Crystal record: CaLa2Hg3 (P4/mmm)

This crystal was built from CaLa2Zn3 (P4/mmm) by replacing Zn by Hg.

r2SCAN: meta-GGA DFT (our DFT code), gave the structure
HSE06: hybrid DFT (our DFT code), relaxed for itself
PBEsol: plane-wave DFT (our DFT code), relaxed for itself
r2SCAN+SOC: meta-GGA DFT (our DFT code), relaxed for itself

Computing times, on virtual CPUs of a shared Intel Xeon server
Method | k-points | One run
r2SCAN (our DFT code) | 9×9×3 | 56 s on 1 CPU
PBEsol (our DFT code) | 9×9×3 | 36 s on 1 CPU
r2SCAN+SOC (our DFT code) | 9×9×3 | 82 s on 1 CPU
HSE06 (our DFT code) | 7×7×3 | 55 s on 4 CPUs
HISS (our DFT code) | 7×7×3 | 67 s on 4 CPUs
One run is the wall time to compute the 6-atom cell from scratch, at fixed geometry with those k-points, plus any analysis of its bands, orbitals and charges, which differs between methods.

HSE06 tends to make a metal's bands too wide and its moments too large, so a GGA is often nearer to measurement. The density of states is a broadened average over interpolated bands, and can be 20% or more from the value at the Fermi level itself.

The crystal is tetragonal (P4/mmm). Its primitive cell in fractional coordinates:
a, b, c = 3.847, 3.847, 11.652 Å; α, β, γ = 90°, 90°, 90°
Ca 0 0 0
Hg 0.5 0.5 0.5
Hg 0.5 0.5 0.1618
Hg 0.5 0.5 0.8382
La 0 0 0.3307
La 0 0 0.6693

At 0 K, r2SCAN finds no imaginary vibration at the zone centre.

Property | Method and value
Formation energy (eV/atom) | r2SCAN gives −0.593, HSE06 gives −0.592, PBEsol gives −0.577, r2SCAN+SOC gives −0.667
Volume per atom (Å³) | r2SCAN gives 28.73, HSE06 gives 29.29, PBEsol gives 27.55, r2SCAN+SOC gives 28.40
Bulk modulus (GPa) | HSE06 gives 45, PBEsol gives 50
Density of states at E_F (states/eV per atom) | r2SCAN gives 0.91, HSE06 gives 0.72, PBEsol gives 0.98, r2SCAN+SOC gives 0.92
Highest phonon at Γ (cm⁻¹) | r2SCAN gives 153, HSE06 gives 151, PBEsol gives 156

It has no band gap in r2SCAN. It has none in HSE06 or HISS either. LDA in the program GPAW has no result, as it didn't converge within the allowed steps.